Trigonal TiSi6C7 from first principles

The starting structure is that of SiC (R3m), with 1/7 of the Si replaced by Ti in one ordered arrangement.

How was it computed?
PBEsol: plane-wave DFT (VASP), gave the structure
SevenNet-0+D3(BJ): machine-learned potential, relaxed for itself

Computing times, on virtual CPUs of a shared server
Method | k-points | One run
PBEsol (VASP) | 9×9×9 | 3.2 min on 2 CPUs
SCAN (VASP) | 9×9×9 | 11 min on 2 CPUs
SevenNet-0+D3(BJ) | n/a | under 1 s on 1 CPU
One run is the wall time to compute the 14-atom cell from scratch, at fixed geometry with those k-points, plus any analysis of its bands, orbitals and charges, which differs between methods.

The formation energy's elemental references include diamond-cubic C.

Where are the atoms?
The crystal is trigonal (R3m). Its primitive cell in POSCAR format:
TiSi6C7
1.0
-3.1038 0 0
1.5519 -2.688 0
1.5519 0.896 17.9452
C Si Ti
7 6 1
Direct
0.3133 0.1567 0.47
0.5003 0.2502 0.7505
0.7796 0.3898 0.1695
0.0733 0.5366 0.6099
0.3536 0.6768 0.0304
0.5537 0.7768 0.3305
0.927 0.9635 0.8904
0.3837 0.1918 0.5755
0.5707 0.2853 0.856
0.1438 0.5719 0.7157
0.4243 0.7121 0.1364
0.6234 0.8117 0.4351
0.9974 0.9987 0.996
0.856 0.428 0.284

Ti has 4 C at 1.98 to 2.06 Å; Si has 4 C at 1.88 to 1.90 Å.

What does the calculation predict?
Formation energy (eV/atom): PBEsol gives −0.211, SevenNet-0+D3(BJ) gives −0.308
Bulk modulus (GPa): SevenNet-0+D3(BJ) gives 215

What is known of its stability?
At 0 K, SevenNet-0+D3(BJ) finds no imaginary vibration in a supercell of 56 atoms.